Relaxed structures from a DFT study of Ni on B's site in BN (F-43m)

They can include metastable forms and reference structures, such as a clean host or a free molecule. Learned potentials proposed many of the starting structures, and made any amorphous part.

A periodic cell (B63N64Ni, charge +1, net moment 2 μB), relaxed in DD-RSH-CAM:
128
Lattice="-7.2194 0 7.2194 0 7.2194 7.2194 -7.2194 7.2194 0" pbc="T T T"
B -1.842 0.001 1.843
B -3.615 1.809 1.808
B -5.41 3.604 1.808
B -1.809 3.614 1.808
B -7.22 5.376 1.843
B -3.605 5.409 1.808
B -5.377 7.219 1.843
B -7.217 9.061 1.843
N -2.707 2.707 2.708
N -4.512 4.511 2.708
N -6.317 6.316 2.714
N -8.122 8.121 2.714
B -3.613 0.002 3.613
B -5.412 1.807 3.604
B -1.809 1.809 3.617
B -7.218 3.606 3.613
B -3.61 3.609 3.608
B 0 3.612 3.613
B -9.028 5.41 3.62
B -5.41 5.409 3.617
B -1.807 5.411 3.604
B -7.219 7.219 3.621
B -3.607 7.217 3.612
B -5.411 9.027 3.62
N -4.512 2.707 4.511
N -6.316 4.511 4.512
N -2.707 4.511 4.511
N -8.123 6.315 4.513
N -4.511 6.316 4.512
N -9.928 8.122 4.512
N -6.315 8.123 4.513
N -8.122 9.927 4.512
B -3.606 1.807 5.408
B -9.028 3.616 5.413
B -5.412 3.612 5.409
B -1.807 3.606 5.408
B -10.822 5.41 5.412
B -7.218 5.414 5.418
B -3.613 5.411 5.408
B -9.024 7.22 5.418
B -5.414 7.217 5.418
B -7.221 9.024 5.418
B -3.617 9.027 5.412
B -5.411 10.821 5.412
N -6.319 2.708 6.316
N -8.122 4.512 6.316
N -4.511 4.51 6.315
N -9.927 6.316 6.316
N -6.316 6.316 6.317
N -2.708 6.318 6.315
N -11.73 8.12 6.315
N -8.123 8.122 6.317
N -4.512 8.121 6.316
N -9.928 9.927 6.315
N -6.317 9.926 6.316
N -8.12 11.73 6.315
B -5.389 1.83 7.204
B -7.22 3.615 7.221
B -3.61 3.609 7.203
B -9.024 5.415 7.222
B -5.415 5.415 7.22
B -1.83 5.388 7.202
B -10.824 7.218 7.221
B -7.219 7.219 7.22
B -3.615 7.22 7.221
B -9.023 9.022 7.22
B -5.415 9.023 7.221
B -7.218 10.822 7.221
N -8.12 2.71 8.121
N -9.927 4.511 8.12
N -6.315 4.511 8.122
N -11.729 6.317 8.121
N -8.121 6.316 8.12
N -4.512 6.315 8.122
N -9.927 8.123 8.122
N -6.317 8.121 8.12
N -2.71 8.12 8.121
N -11.718 9.939 8.131
N -8.123 9.926 8.122
N -4.512 9.926 8.12
N -9.939 11.718 8.132
N -6.318 11.728 8.121
N -13.418 8.239 8.262
N -8.242 13.415 8.263
B -5.415 3.619 9.029
B -7.221 5.415 9.024
B -3.619 5.415 9.029
B -9.023 7.217 9.024
B -5.416 7.221 9.024
B -10.819 9.023 9.03
B -7.218 9.022 9.024
B -9.023 10.819 9.029
N -8.122 4.511 9.925
N -9.927 6.316 9.925
N -6.316 6.315 9.923
N -11.711 8.124 9.947
N -8.123 8.122 9.923
N -4.511 8.121 9.925
N -13.534 9.947 9.948
N -9.926 9.926 9.926
N -6.317 9.927 9.925
N -11.732 11.731 9.926
N -8.124 11.71 9.948
N -9.947 13.533 9.947
B -5.412 5.412 10.822
B -7.219 7.219 10.821
B -9.026 9.025 10.822
B -10.829 10.828 10.83
N -8.121 6.317 11.725
N -9.943 8.123 11.713
N -6.318 8.12 11.725
N -11.731 9.926 11.731
N -8.123 9.943 11.713
N -13.534 11.714 11.712
N -9.927 11.73 11.731
N -11.715 13.534 11.713
B -9.056 7.231 12.595
B -7.233 9.055 12.595
B -14.425 12.601 12.595
B -12.603 14.426 12.595
N -8.242 8.242 13.418
N -13.417 13.414 13.418
N -9.945 9.944 13.535
N -11.713 11.713 13.535
Ni -7.219 7.219 14.435
B -9.059 9.059 14.424
B -10.829 10.829 14.435
B -12.599 12.598 14.424

A periodic cell (B63N64Ni, net moment 3 μB), relaxed in DD-RSH-CAM:
128
Lattice="-7.2194 0 7.2194 0 7.2194 7.2194 -7.2194 7.2194 0" pbc="T T T"
Ni -7.219 7.219 0.003
B -3.611 1.805 1.806
B -5.413 3.606 1.806
B -1.806 3.612 1.806
B -3.608 5.413 1.806
N -2.707 2.707 2.706
N -4.513 4.511 2.706
N -6.318 6.317 2.71
N -8.12 8.12 2.71
B -5.413 1.804 3.609
B -3.61 3.609 3.61
B -9.028 5.41 3.618
B -5.413 5.413 3.613
B -1.806 5.414 3.609
B -7.219 7.218 3.613
B -9.026 9.024 3.613
B -5.411 9.027 3.618
N -4.512 2.707 4.511
N -6.317 4.512 4.511
N -2.707 4.511 4.511
N -8.123 6.315 4.512
N -4.513 6.317 4.512
N -9.926 8.121 4.512
N -6.316 8.122 4.512
N -8.121 9.925 4.511
B -3.608 1.804 5.414
B -9.028 3.616 5.412
B -5.413 3.612 5.414
B -10.822 5.41 5.413
B -7.218 5.415 5.416
B -3.611 5.414 5.414
B -9.023 7.219 5.416
B -5.415 7.218 5.416
B -7.22 9.023 5.416
B -3.617 9.028 5.412
B -9.025 10.826 5.414
B -5.41 10.821 5.412
N -6.318 2.711 6.317
N -8.122 4.513 6.315
N -4.511 4.513 6.316
N -9.925 6.316 6.315
N -6.316 6.316 6.317
N -2.71 6.318 6.318
N -11.729 8.12 6.317
N -8.122 8.121 6.317
N -4.513 8.122 6.315
N -9.927 9.925 6.315
N -6.317 9.924 6.315
N -8.12 11.726 6.317
B -7.219 3.612 7.22
B -9.024 5.414 7.221
B -5.414 5.414 7.22
B -10.827 7.219 7.22
B -7.219 7.219 7.22
B -3.612 7.219 7.22
B -9.025 9.024 7.22
B -5.415 9.023 7.221
B -12.603 9.055 7.236
B -10.829 10.829 7.224
B -7.219 10.826 7.221
B -9.054 12.601 7.236
N -8.121 2.711 8.119
N -9.927 4.513 8.12
N -6.316 4.513 8.121
N -11.729 6.318 8.119
N -8.121 6.317 8.12
N -4.513 6.316 8.121
N -9.925 8.122 8.121
N -6.317 8.121 8.12
N -2.71 8.12 8.119
N -11.712 9.946 8.123
N -8.122 9.924 8.121
N -4.512 9.925 8.12
N -9.946 11.711 8.123
N -6.318 11.727 8.12
N -13.414 8.245 8.245
N -8.244 13.412 8.245
B -5.411 3.617 9.029
B -7.22 5.414 9.025
B -9.024 7.219 9.025
B -5.415 7.219 9.025
B -10.821 9.027 9.029
B -7.218 9.024 9.025
B -9.028 10.821 9.029
B -10.837 12.629 9.029
B -12.602 7.236 9.057
B -14.422 9.057 9.057
B -7.236 12.6 9.057
B -9.055 14.421 9.057
N -8.123 4.513 9.925
N -9.926 6.316 9.924
N -6.316 6.316 9.924
N -11.711 8.122 9.946
N -8.122 8.122 9.924
N -4.512 8.121 9.924
N -13.535 9.946 9.946
N -9.927 9.926 9.926
N -6.316 9.925 9.926
N -11.731 11.731 9.926
N -8.123 11.71 9.946
N -9.947 13.535 9.945
B -5.411 5.41 10.823
B -10.829 7.222 10.83
B -7.219 7.219 10.827
B -9.027 9.027 10.823
B -14.436 10.829 10.83
B -10.829 10.829 10.83
B -7.223 10.828 10.83
B -10.829 14.435 10.83
N -8.12 6.318 11.727
N -9.946 8.123 11.71
N -6.319 8.12 11.727
N -11.731 9.926 11.73
N -8.123 9.947 11.71
N -13.535 11.71 11.71
N -9.927 11.731 11.731
N -11.711 13.534 11.71
B -9.055 7.237 12.603
B -7.238 9.055 12.604
B -14.42 12.602 12.603
B -12.603 14.419 12.603
N -8.243 8.244 13.412
N -13.415 13.413 13.413
N -9.946 9.946 13.535
N -11.712 11.711 13.535
B -9.054 9.055 14.419
B -10.829 10.828 14.435
B -12.603 12.602 14.419

A periodic cell (B63N64Ni, charge -1, net moment 2 μB), relaxed in DD-RSH-CAM:
128
Lattice="-7.2194 0 7.2194 0 7.2194 7.2194 -7.2194 7.2194 0" pbc="T T T"
N -2.706 2.706 2.709
N -4.513 4.512 2.708
N -6.32 6.32 2.707
N -8.118 8.118 2.707
B -5.418 1.8 3.617
B -3.61 3.609 3.612
B -5.419 5.418 3.608
B -1.801 5.418 3.618
B -7.219 7.219 3.606
B -9.019 9.019 3.609
N -4.513 2.705 4.515
N -6.318 4.513 4.512
N -2.706 4.512 4.514
N -8.123 6.315 4.512
N -4.514 6.317 4.511
N -9.926 8.12 4.511
N -6.316 8.122 4.512
N -8.12 9.925 4.511
B -5.418 3.608 5.419
B -7.22 5.414 5.415
B -3.609 5.418 5.418
B -9.024 7.218 5.415
B -5.415 7.22 5.415
B -10.829 9.019 5.419
B -7.219 9.023 5.415
B -9.019 10.829 5.419
N -6.322 2.711 6.32
N -8.123 4.514 6.316
N -4.512 4.513 6.316
N -9.923 6.315 6.316
N -6.317 6.316 6.318
N -2.712 6.322 6.32
N -11.728 8.116 6.32
N -8.121 8.12 6.318
N -4.516 8.123 6.316
N -9.926 9.926 6.317
N -6.316 9.923 6.315
N -8.115 11.726 6.32
B -7.222 3.607 7.223
B -9.025 5.413 7.222
B -5.413 5.413 7.222
B -10.831 7.217 7.223
B -7.219 7.218 7.221
B -3.607 7.222 7.223
B -9.026 9.024 7.221
B -5.414 9.025 7.222
B -10.829 10.829 7.229
B -7.217 10.829 7.224
B -12.616 9.041 7.255
B -9.041 12.616 7.255
N -8.122 2.713 8.12
N -9.925 4.513 8.123
N -6.317 4.514 8.123
N -11.725 6.316 8.12
N -8.121 6.317 8.122
N -4.514 6.316 8.123
N -9.924 8.121 8.123
N -6.317 8.12 8.122
N -2.713 8.122 8.12
N -11.71 9.947 8.122
N -8.123 9.923 8.123
N -4.513 9.925 8.123
N -9.947 11.71 8.121
N -6.317 11.725 8.12
N -13.413 8.245 8.25
N -8.245 13.411 8.251
B -9.022 3.609 9.024
B -10.829 5.417 9.024
B -7.219 5.413 9.029
B -12.617 7.249 9.041
B -9.024 7.219 9.029
B -5.414 7.219 9.029
B -14.408 9.04 9.041
B -10.826 9.028 9.03
B -7.219 9.024 9.028
B -3.61 9.021 9.025
B -12.63 10.832 9.03
B -9.029 10.825 9.03
B -5.418 10.828 9.024
B -10.833 12.629 9.03
B -7.249 12.617 9.042
B -9.04 14.408 9.041
N -8.122 4.514 9.928
N -9.925 6.316 9.928
N -6.316 6.316 9.926
N -11.709 8.122 9.947
N -8.122 8.122 9.926
N -4.513 8.121 9.928
N -13.535 9.948 9.946
N -9.927 9.926 9.925
N -6.317 9.924 9.929
N -11.731 11.73 9.926
N -8.123 11.709 9.946
N -9.948 13.535 9.945
B -10.832 7.227 10.828
B -7.219 7.219 10.838
B -12.63 9.027 10.831
B -9.03 9.03 10.825
B -14.43 10.826 10.827
B -10.829 10.828 10.829
B -7.228 10.832 10.827
B -12.628 12.627 10.825
B -9.028 12.629 10.832
B -10.826 14.429 10.828
N -8.116 6.323 11.736
N -9.956 8.125 11.704
N -6.323 8.115 11.736
N -11.732 9.925 11.728
N -8.125 9.956 11.703
N -13.533 11.701 11.704
N -9.926 11.731 11.728
N -11.703 13.532 11.704
B -9.058 7.26 12.615
B -10.837 9.032 12.631
B -7.261 9.058 12.615
B -12.625 10.821 12.631
B -9.033 10.836 12.631
B -14.397 12.6 12.615
B -10.821 12.625 12.631
B -12.601 14.396 12.615
N -8.294 8.294 13.395
N -13.365 13.363 13.396
N -9.959 9.958 13.536
N -11.699 11.699 13.536
Ni -7.22 7.219 14.371
B -9.055 9.055 14.411
B -10.829 10.829 14.432
B -12.602 12.602 14.412

A periodic cell (B63N64Ni, charge -2, net moment 1 μB), relaxed in DD-RSH-CAM:
128
Lattice="-7.2194 0 7.2194 0 7.2194 7.2194 -7.2194 7.2194 0" pbc="T T T"
N -2.706 2.705 2.705
N -4.514 4.513 2.704
N -6.319 6.32 2.713
N -8.119 8.117 2.713
B -3.61 3.609 3.61
B -5.421 5.421 3.608
B -7.219 7.218 3.605
B -9.018 9.017 3.607
N -4.513 2.705 4.513
N -6.317 4.511 4.512
N -2.706 4.513 4.513
N -8.123 6.315 4.515
N -4.511 6.317 4.513
N -9.927 8.121 4.513
N -6.316 8.123 4.515
N -8.122 9.926 4.512
B -5.42 3.605 5.422
B -7.22 5.411 5.414
B -3.604 5.421 5.422
B -9.027 7.218 5.414
B -5.411 7.22 5.414
B -10.835 9.016 5.423
B -7.218 9.026 5.414
B -9.018 10.833 5.422
N -6.32 2.71 6.321
N -8.123 4.514 6.315
N -4.51 4.511 6.317
N -9.925 6.316 6.316
N -6.317 6.317 6.318
N -2.707 6.32 6.321
N -11.732 8.117 6.321
N -8.122 8.121 6.318
N -4.514 8.122 6.316
N -9.928 9.926 6.317
N -6.316 9.923 6.315
N -8.118 11.727 6.321
B -7.22 3.601 7.221
B -9.027 5.411 7.22
B -5.411 5.411 7.222
B -10.839 7.218 7.221
B -7.219 7.219 7.221
B -3.599 7.219 7.221
B -9.028 9.026 7.222
B -5.411 9.026 7.22
B -10.829 10.828 7.234
B -7.219 10.836 7.222
B -12.627 9.033 7.264
B -9.031 12.623 7.264
N -8.118 2.712 8.116
N -9.927 4.512 8.12
N -6.315 4.514 8.123
N -11.729 6.321 8.116
N -8.121 6.317 8.12
N -4.514 6.315 8.123
N -9.925 8.122 8.122
N -6.317 8.12 8.12
N -2.709 8.117 8.116
N -8.123 9.923 8.123
N -4.511 9.925 8.12
N -11.708 9.95 8.124
N -9.95 11.707 8.124
N -6.32 11.725 8.117
N -13.395 8.269 8.28
N -8.263 13.388 8.28
B -9.018 3.606 9.017
B -10.834 5.421 9.017
B -7.219 5.411 9.027
B -9.027 7.22 9.027
B -5.412 7.218 9.027
B -12.632 7.255 9.032
B -14.405 9.029 9.032
B -10.829 9.028 9.033
B -7.22 9.026 9.028
B -3.604 9.017 9.017
B -12.63 10.829 9.033
B -9.028 10.827 9.033
B -5.42 10.832 9.017
B -10.829 12.629 9.033
B -7.253 12.628 9.032
B -9.026 14.402 9.032
N -8.122 4.512 9.925
N -9.927 6.317 9.925
N -6.315 6.314 9.922
N -8.123 8.123 9.922
N -4.511 8.12 9.925
N -9.927 9.926 9.926
N -6.316 9.926 9.925
N -11.731 11.73 9.926
N -11.705 8.122 9.952
N -13.536 9.953 9.953
N -8.122 11.704 9.953
N -9.952 13.535 9.952
B -9.018 5.421 10.833
B -10.83 7.232 10.83
B -7.219 7.219 10.835
B -12.628 9.03 10.832
B -9.03 9.031 10.828
B -5.42 9.017 10.832
B -14.426 10.827 10.829
B -10.829 10.829 10.831
B -7.232 10.83 10.829
B -12.628 12.627 10.829
B -9.029 12.627 10.832
B -10.828 14.425 10.83
N -8.118 6.321 11.723
N -9.954 8.123 11.703
N -6.32 8.117 11.723
N -11.731 9.926 11.73
N -8.123 9.955 11.702
N -13.535 11.702 11.702
N -9.927 11.731 11.73
N -11.704 13.534 11.703
B -9.032 7.259 12.621
B -10.83 9.031 12.63
B -7.257 9.034 12.622
B -12.627 10.827 12.63
B -9.031 10.83 12.63
B -14.401 12.623 12.622
B -10.828 12.626 12.631
B -12.626 14.398 12.621
N -8.277 8.284 13.371
N -13.381 13.373 13.371
N -9.953 9.953 13.534
N -11.705 11.704 13.534
Ni -7.219 7.219 14.421
B -9.024 9.026 14.403
B -10.829 10.828 14.424
B -12.634 12.631 14.403

A periodic cell (B63N64Ni, charge -3), relaxed in DD-RSH-CAM:
128
Lattice="-7.2194 0 7.2194 0 7.2194 7.2194 -7.2194 7.2194 0" pbc="T T T"
N -2.709 2.702 2.7
N -4.519 4.511 2.7
N -6.325 6.318 2.71
N -8.122 8.114 2.71
B -3.614 3.607 3.606
B -5.428 5.421 3.602
B -7.223 7.216 3.597
B -9.018 9.012 3.602
N -4.518 2.702 4.508
N -6.322 4.51 4.509
N -2.71 4.51 4.509
N -8.127 6.312 4.51
N -4.518 6.315 4.509
N -9.929 8.118 4.508
N -6.319 8.12 4.51
N -8.124 9.922 4.509
B -5.427 3.602 5.421
B -7.226 5.408 5.409
B -3.609 5.421 5.421
B -9.031 7.213 5.409
B -5.415 7.219 5.41
B -10.838 9.012 5.421
B -7.22 9.024 5.409
B -9.019 10.831 5.421
N -6.324 2.713 6.316
N -8.127 4.511 6.311
N -4.517 4.51 6.314
N -9.928 6.312 6.312
N -6.322 6.314 6.314
N -2.72 6.317 6.316
N -11.727 8.116 6.316
N -8.125 8.118 6.314
N -4.519 8.12 6.311
N -9.929 9.922 6.314
N -6.319 9.921 6.311
N -8.123 11.719 6.316
B -7.222 3.596 7.217
B -9.031 5.408 7.214
B -5.415 5.408 7.22
B -10.843 7.217 7.217
B -7.223 7.216 7.217
B -3.604 7.216 7.217
B -9.031 9.024 7.22
B -5.416 9.024 7.214
B -10.833 10.826 7.232
B -7.224 10.836 7.218
B -12.648 9.011 7.25
B -9.018 12.641 7.25
N -8.121 2.712 8.113
N -9.929 4.51 8.116
N -6.319 4.511 8.119
N -11.728 6.319 8.114
N -8.125 6.315 8.116
N -4.519 6.312 8.12
N -9.928 8.12 8.119
N -6.322 8.118 8.117
N -2.719 8.113 8.113
N -11.709 9.949 8.12
N -8.127 9.921 8.119
N -4.517 9.923 8.116
N -9.957 11.702 8.119
N -6.326 11.721 8.113
N -13.388 8.272 8.272
N -8.278 13.38 8.271
B -9.018 3.601 9.012
B -10.838 5.421 9.012
B -7.22 5.408 9.025
B -12.651 7.249 9.01
B -9.031 7.219 9.025
B -5.415 7.213 9.025
B -14.41 9.008 9.009
B -10.836 9.027 9.029
B -7.226 9.025 9.025
B -3.609 9.011 9.011
B -12.632 10.822 9.029
B -9.034 10.829 9.029
B -5.428 10.83 9.011
B -10.83 12.624 9.029
B -7.256 12.645 9.008
B -9.015 14.402 9.01
N -8.124 4.51 9.921
N -9.929 6.315 9.921
N -6.319 6.312 9.92
N -11.708 8.12 9.949
N -8.127 8.12 9.92
N -4.516 8.117 9.921
N -13.538 9.95 9.95
N -9.931 9.924 9.924
N -6.322 9.923 9.921
N -11.735 11.728 9.924
N -8.127 11.702 9.949
N -9.957 13.531 9.949
B -9.019 5.421 10.831
B -10.833 7.233 10.827
B -7.223 7.216 10.837
B -12.631 9.027 10.824
B -9.034 9.027 10.831
B -5.428 9.011 10.831
B -14.426 10.825 10.827
B -10.833 10.826 10.828
B -7.241 10.826 10.827
B -12.632 12.624 10.831
B -9.035 12.624 10.824
B -10.832 14.419 10.827
N -8.122 6.317 11.718
N -9.957 8.12 11.701
N -6.324 8.115 11.719
N -11.734 9.924 11.727
N -8.126 9.95 11.701
N -13.539 11.701 11.701
N -9.931 11.727 11.728
N -11.709 13.532 11.701
B -9.016 7.248 12.644
B -10.829 9.028 12.626
B -7.255 9.008 12.645
B -12.631 10.83 12.626
B -9.035 10.822 12.626
B -14.411 12.643 12.644
B -10.837 12.624 12.626
B -12.65 14.403 12.644
N -8.281 8.274 13.379
N -13.385 13.377 13.378
N -9.957 9.95 13.531
N -11.708 11.701 13.531
Ni -7.223 7.215 14.42
B -9.013 9.005 14.406
B -10.833 10.826 14.417
B -12.654 12.647 14.406

A periodic cell (B63N64Ni, charge +3, net moment 2 μB), relaxed in DD-RSH-CAM:
128
Lattice="-7.2194 0 7.2194 0 7.2194 7.2194 -7.2194 7.2194 0" pbc="T T T"
B -3.61 3.609 -0.001
B -1.843 0.017 1.833
B -3.617 1.809 1.807
B -0.014 1.845 1.835
B -1.809 3.617 1.807
B -7.206 5.373 1.835
B -3.602 5.409 1.807
B -5.376 7.202 1.833
N -2.709 2.709 2.71
N -4.51 4.509 2.71
N -6.317 6.316 2.704
N -8.122 8.122 2.705
B -3.611 0.013 3.608
B -5.413 1.806 3.608
B -1.811 1.811 3.611
B -7.208 3.608 3.608
B -3.61 3.609 3.609
B -0.011 3.611 3.608
B -9.023 5.414 3.617
B -5.408 5.407 3.611
B -1.806 5.412 3.608
B -7.219 7.219 3.611
B -3.608 7.205 3.608
B -5.415 9.024 3.617
N -4.512 2.707 4.514
N -6.314 4.513 4.513
N -2.707 4.511 4.514
N -8.12 6.318 4.512
N -4.514 6.314 4.513
N -9.925 8.124 4.513
N -6.319 8.119 4.512
N -8.124 9.924 4.513
B -7.22 1.843 5.382
B -3.604 1.81 5.407
B -9.026 3.621 5.411
B -5.409 3.616 5.407
B -1.81 3.603 5.407
B -10.818 5.412 5.411
B -7.217 5.416 5.41
B -3.615 5.409 5.407
B -12.598 7.221 5.383
B -9.023 7.22 5.41
B -5.416 7.217 5.41
B -1.841 7.216 5.383
B -7.221 9.021 5.41
B -3.621 9.026 5.411
B -5.412 10.817 5.411
B -7.219 12.595 5.382
N -6.316 2.712 6.318
N -8.121 4.514 6.32
N -4.512 4.512 6.316
N -9.924 6.317 6.321
N -6.317 6.317 6.32
N -2.711 6.315 6.319
N -11.727 8.122 6.318
N -8.121 8.12 6.32
N -4.515 8.121 6.321
N -9.926 9.925 6.316
N -6.317 9.923 6.32
N -8.122 11.725 6.318
B -5.378 1.842 7.199
B -7.219 3.62 7.217
B -3.61 3.609 7.199
B -9.022 5.416 7.216
B -5.416 5.416 7.215
B -1.841 5.377 7.199
B -10.819 7.219 7.217
B -7.219 7.219 7.213
B -3.619 7.219 7.217
B -9.022 9.021 7.215
B -5.416 9.022 7.216
B -7.219 10.817 7.218
N -8.123 2.714 8.123
N -9.926 4.513 8.13
N -6.318 4.515 8.124
N -11.725 6.314 8.123
N -8.122 6.317 8.128
N -4.514 6.318 8.124
N -9.924 8.12 8.124
N -6.317 8.121 8.128
N -2.713 8.123 8.123
N -11.714 9.944 8.134
N -8.121 9.923 8.124
N -4.513 9.925 8.13
N -9.944 11.713 8.134
N -6.315 11.724 8.123
N -13.413 8.246 8.242
N -8.245 13.411 8.242
B -5.416 3.624 9.024
B -7.221 5.417 9.021
B -3.624 5.415 9.023
B -9.021 7.218 9.021
B -5.417 7.22 9.021
B -10.814 9.023 9.023
B -7.218 9.021 9.021
B -9.023 10.814 9.024
B -5.41 10.82 9.026
N -8.124 4.514 9.932
N -9.925 6.314 9.932
N -6.318 6.317 9.932
N -11.716 8.129 9.942
N -8.121 8.12 9.932
N -4.513 8.123 9.932
N -13.529 9.943 9.943
N -9.927 9.926 9.929
N -6.315 9.924 9.933
N -11.731 11.731 9.929
N -8.129 11.714 9.943
N -9.942 13.528 9.942
B -5.415 5.413 10.819
B -7.219 7.219 10.824
B -9.024 9.025 10.819
B -10.829 10.828 10.826
N -8.119 6.319 11.74
N -9.945 8.128 11.718
N -6.32 8.119 11.74
N -11.732 9.925 11.732
N -8.127 9.946 11.717
N -13.531 11.711 11.718
N -9.925 11.732 11.732
N -11.713 13.529 11.718
N -8.248 8.25 13.436
N -13.41 13.407 13.436
N -9.949 9.949 13.537
N -11.709 11.708 13.537
Ni -7.219 7.219 14.434
B -9.069 9.069 14.432
B -12.589 12.588 14.432

A periodic cell (B63N64Ni, charge -1, net moment 2 μB), relaxed in HSE06:
128
Lattice="-7.2194 0 7.2194 0 7.2194 7.2194 -7.2194 7.2194 0" pbc="T T T"
Ni -7.219 7.22 0.076
N -2.706 2.705 2.702
N -4.514 4.514 2.702
N -6.323 6.322 2.7
N -8.116 8.115 2.7
B -3.61 3.609 3.607
B -5.419 5.418 3.603
B -7.22 7.219 3.601
B -9.02 9.019 3.603
N -4.512 2.707 4.509
N -6.318 4.514 4.508
N -2.708 4.511 4.509
N -8.123 6.315 4.51
N -4.515 6.317 4.508
N -9.924 8.121 4.509
N -6.316 8.122 4.51
N -8.122 9.924 4.509
B -5.418 3.61 5.415
B -7.22 5.414 5.412
B -3.61 5.417 5.415
B -9.024 7.219 5.412
B -5.414 7.219 5.412
B -10.829 9.021 5.415
B -7.219 9.024 5.412
B -9.022 10.828 5.415
N -6.316 2.714 6.316
N -8.122 4.513 6.314
N -4.514 4.514 6.313
N -9.925 6.316 6.314
N -6.318 6.317 6.315
N -2.714 6.315 6.316
N -11.725 8.122 6.316
N -8.121 8.121 6.315
N -4.514 8.121 6.314
N -9.925 9.924 6.313
N -6.317 9.925 6.314
N -8.123 11.723 6.316
B -7.216 3.608 7.218
B -9.024 5.414 7.218
B -5.414 5.413 7.219
B -10.832 7.222 7.217
B -7.219 7.219 7.218
B -3.608 7.215 7.217
B -9.025 9.024 7.219
B -5.415 9.023 7.217
B -12.602 9.056 7.244
B -10.829 10.828 7.224
B -7.223 10.831 7.218
B -9.056 12.601 7.244
N -8.116 2.711 8.116
N -9.926 4.512 8.119
N -6.314 4.514 8.122
N -11.728 6.322 8.117
N -8.121 6.318 8.12
N -4.514 6.314 8.122
N -9.925 8.123 8.122
N -6.318 8.121 8.121
N -2.712 8.116 8.117
N -8.125 9.924 8.122
N -4.513 9.924 8.119
N -11.699 9.958 8.121
N -9.959 11.698 8.121
N -6.322 11.727 8.117
N -13.368 8.293 8.254
N -8.29 13.366 8.253
B -9.02 3.608 9.019
B -10.83 5.418 9.019
B -7.218 5.413 9.025
B -9.025 7.22 9.025
B -5.414 7.217 9.025
B -12.605 7.257 9.041
B -10.822 9.032 9.03
B -7.221 9.024 9.025
B -3.608 9.019 9.02
B -14.401 9.054 9.041
B -12.626 10.835 9.03
B -9.032 10.822 9.03
B -5.419 10.829 9.019
B -10.835 12.625 9.03
B -7.257 12.603 9.041
B -9.054 14.4 9.041
N -8.122 4.513 9.925
N -9.926 6.317 9.924
N -6.316 6.316 9.925
N -8.123 8.122 9.925
N -4.513 8.121 9.924
N -9.926 9.926 9.93
N -6.317 9.925 9.924
N -11.732 11.731 9.93
N -11.704 8.125 9.953
N -13.533 9.954 9.953
N -8.125 11.703 9.953
N -9.954 13.532 9.953
B -9.022 5.417 10.83
B -10.825 7.226 10.832
B -7.22 7.219 10.835
B -12.627 9.03 10.836
B -9.027 9.027 10.829
B -5.417 9.021 10.831
B -14.432 10.832 10.832
B -10.829 10.829 10.832
B -7.226 10.824 10.832
B -12.631 12.63 10.829
B -9.031 12.627 10.835
B -10.833 14.432 10.832
N -8.121 6.317 11.728
N -9.945 8.122 11.714
N -6.318 8.12 11.728
N -11.73 9.927 11.733
N -8.122 9.945 11.714
N -13.536 11.712 11.713
N -9.928 11.73 11.734
N -11.713 13.535 11.713
B -9.037 7.243 12.622
B -10.832 9.027 12.631
B -7.243 9.037 12.622
B -12.631 10.826 12.631
B -9.028 10.831 12.631
B -14.415 12.619 12.622
B -10.827 12.63 12.631
B -12.621 14.414 12.622
N -8.241 8.241 13.414
N -13.418 13.415 13.414
N -9.947 9.946 13.535
N -11.711 11.71 13.535
B -9.04 9.04 14.41
B -10.829 10.828 14.433
B -12.618 12.617 14.409
